Relaxed structures: Co2ZnGe

In Co2ZnGe, one Co atom in 16 was replaced by Ni, Cu or Pd. All runs used one cell of 32 atoms, in which the atoms and the lattice relaxed.

Ni substituting for Co in Co2ZnGe (P4/mmm), 1 in 16, spin-polarized, relaxed in r2SCAN:
{"group": "I4mm", "cell": {"a": 8.057, "c": 11.491}, "sites": [["Co", "2a", 0, 0, 0.3624], ["Co", "2a", 0, 0, 0.6344], ["Co", "2a", 0, 0, 0.8681], ["Co", "4b", 0, 0.5, 0.1336], ["Co", "4b", 0, 0.5, 0.3676], ["Co", "8c", 0.249, 0.249, 0.1333], ["Co", "8c", 0.2495, 0.2495, 0.3668], ["Ge", "8d", 0, 0.2502, 0.7505], ["Ge", "8d", 0, 0.2524, 0.2509], ["Ni", "2a", 0, 0, 0.1283], ["Zn", "8d", 0, 0.2489, 0.5002], ["Zn", "8d", 0, 0.252, 0.9994]]}

Ni substituting for Co in Co2ZnGe (P4/mmm), 1 in 16, spin-polarized, relaxed in PBEsol:
{"group": "I4mm", "cell": {"a": 8.055, "c": 11.289}, "sites": [["Co", "2a", 0, 0, 0.3643], ["Co", "2a", 0, 0, 0.6332], ["Co", "2a", 0, 0, 0.8684], ["Co", "4b", 0, 0.5, 0.1324], ["Co", "4b", 0, 0.5, 0.3684], ["Co", "8c", 0.2495, 0.2495, 0.1329], ["Co", "8c", 0.2499, 0.2499, 0.3678], ["Ge", "8d", 0, 0.2496, 0.7501], ["Ge", "8d", 0, 0.2516, 0.2505], ["Ni", "2a", 0, 0, 0.1274], ["Zn", "8d", 0, 0.2487, 0.5003], ["Zn", "8d", 0, 0.2516, 0.9997]]}

Cu substituting for Co in Co2ZnGe (P4/mmm), 1 in 16, spin-polarized, relaxed in r2SCAN:
{"group": "I4mm", "cell": {"a": 8.086, "c": 11.498}, "sites": [["Co", "2a", 0, 0, 0.3577], ["Co", "2a", 0, 0, 0.6358], ["Co", "2a", 0, 0, 0.8696], ["Co", "4b", 0, 0.5, 0.1341], ["Co", "4b", 0, 0.5, 0.3682], ["Co", "8c", 0.2487, 0.2487, 0.1337], ["Co", "8c", 0.2488, 0.2488, 0.3672], ["Cu", "2a", 0, 0, 0.1177], ["Ge", "8d", 0, 0.2501, 0.7514], ["Ge", "8d", 0, 0.2556, 0.2526], ["Zn", "8d", 0, 0.2478, 0.5006], ["Zn", "8d", 0, 0.2567, 0.9982]]}

Cu substituting for Co in Co2ZnGe (P4/mmm), 1 in 16, spin-polarized, relaxed in PBEsol:
{"group": "I4mm", "cell": {"a": 8.084, "c": 11.283}, "sites": [["Co", "2a", 0, 0, 0.3604], ["Co", "2a", 0, 0, 0.6346], ["Co", "2a", 0, 0, 0.8702], ["Co", "4b", 0, 0.5, 0.1329], ["Co", "4b", 0, 0.5, 0.3687], ["Co", "8c", 0.2498, 0.2498, 0.1338], ["Co", "8c", 0.2499, 0.2499, 0.8681], ["Cu", "2a", 0, 0, 0.1168], ["Ge", "8d", 0, 0.2489, 0.7505], ["Ge", "8d", 0, 0.2536, 0.2514], ["Zn", "8d", 0, 0.2471, 0.5006], ["Zn", "8d", 0, 0.2558, 0.9992]]}

Pd substituting for Co in Co2ZnGe (P4/mmm), 1 in 16, spin-polarized, relaxed in r2SCAN:
{"group": "I4mm", "cell": {"a": 8.096, "c": 11.565}, "sites": [["Co", "2a", 0, 0, 0.3607], ["Co", "2a", 0, 0, 0.6353], ["Co", "2a", 0, 0, 0.8683], ["Co", "4b", 0, 0.5, 0.1354], ["Co", "4b", 0, 0.5, 0.3671], ["Co", "8c", 0.2493, 0.2493, 0.1345], ["Co", "8c", 0.2494, 0.2494, 0.3666], ["Ge", "8d", 0, 0.249, 0.7505], ["Ge", "8d", 0, 0.2565, 0.254], ["Pd", "2a", 0, 0, 0.1186], ["Zn", "8d", 0, 0.2479, 0.5009], ["Zn", "8d", 0, 0.2613, 0.9965]]}

Pd substituting for Co in Co2ZnGe (P4/mmm), 1 in 16, spin-polarized, relaxed in PBEsol:
{"group": "I4mm", "cell": {"a": 8.091, "c": 11.357}, "sites": [["Co", "2a", 0, 0, 0.3637], ["Co", "2a", 0, 0, 0.6336], ["Co", "2a", 0, 0, 0.8682], ["Co", "4b", 0, 0.5, 0.1341], ["Co", "4b", 0, 0.5, 0.3677], ["Co", "8c", 0.2489, 0.2489, 0.1339], ["Co", "8c", 0.2495, 0.2495, 0.3676], ["Ge", "8d", 0, 0.2485, 0.75], ["Ge", "8d", 0, 0.2555, 0.2536], ["Pd", "2a", 0, 0, 0.1186], ["Zn", "8d", 0, 0.2482, 0.5011], ["Zn", "8d", 0, 0.2608, 0.9967]]}
